Relaxed structures: IrBiS

In IrBiS, a fraction x of the Bi atoms was replaced by As. Every composition used one cell of 12 atoms with 4 of these sites, and the atoms and the lattice relaxed.

Ir4Bi3AsS4 (R3), relaxed in PBEsol:
{"group": "R3", "cell": {"a": 8.483, "c": 10.684}, "sites": [["As", "3a", 0, 0, 0.3763], ["Bi", "9b", 0.085, 0.4119, 0.5414], ["Ir", "3a", 0, 0, 0.0229], ["Ir", "9b", 0.0026, 0.5264, 0.9944], ["S", "3a", 0, 0, 0.6093], ["S", "9b", 0.0903, 0.673, 0.7947]]}

Ir4Bi3AsS4 (R3), relaxed in r2SCAN:
{"group": "R3", "cell": {"a": 8.565, "c": 10.74}, "sites": [["As", "3a", 0, 0, 0.3777], ["Bi", "9b", 0.0836, 0.4126, 0.5412], ["Ir", "3a", 0, 0, 0.0197], ["Ir", "9b", 0.0063, 0.5251, 0.9956], ["S", "3a", 0, 0, 0.6084], ["S", "9b", 0.091, 0.6735, 0.7946]]}

Ir2BiAsS2 (P21), relaxed in PBEsol:
{"group": "P2_1", "cell": {"a": 5.961, "b": 5.96, "c": 5.986, "beta": 92.24}, "sites": [["As", "2a", 0.1189, 0.1228, 0.1274], ["Bi", "2a", 0.3691, 0.8752, 0.6208], ["Ir", "2a", 0.0241, 0.5118, 0.2484], ["Ir", "2a", 0.4974, 0.4838, 0.7792], ["S", "2a", 0.1143, 0.3864, 0.6462], ["S", "2a", 0.3807, 0.6199, 0.1237]]}

Ir2BiAsS2 (P21), relaxed in r2SCAN:
{"group": "P2_1", "cell": {"a": 6.004, "b": 6.004, "c": 6.039, "beta": 91.92}, "sites": [["As", "2a", 0.1177, 0.6212, 0.6282], ["Bi", "2a", 0.3706, 0.3762, 0.1227], ["Ir", "2a", 0.0212, 0.0091, 0.7439], ["Ir", "2a", 0.499, 0.4866, 0.723], ["S", "2a", 0.1137, 0.8872, 0.1479], ["S", "2a", 0.3816, 0.1198, 0.624]]}

Ir4BiAs3S4 (R3), relaxed in PBEsol:
{"group": "R3", "cell": {"a": 8.393, "c": 9.964}, "sites": [["As", "9b", 0.008, 0.2526, 0.8748], ["Bi", "3a", 0, 0, 0.3721], ["Ir", "3a", 0, 0, 0.0069], ["Ir", "9b", 0.172, 0.8199, 0.3299], ["S", "3a", 0, 0, 0.6238], ["S", "9b", 0.0881, 0.6846, 0.7945]]}

Ir4BiAs3S4 (R3), relaxed in r2SCAN:
{"group": "R3", "cell": {"a": 8.443, "c": 10.06}, "sites": [["As", "9b", 0.0095, 0.2532, 0.874], ["Bi", "3a", 0, 0, 0.3737], ["Ir", "3a", 0, 0, 0.004], ["Ir", "9b", 0.174, 0.8233, 0.3308], ["S", "3a", 0, 0, 0.6233], ["S", "9b", 0.0884, 0.6856, 0.7948]]}
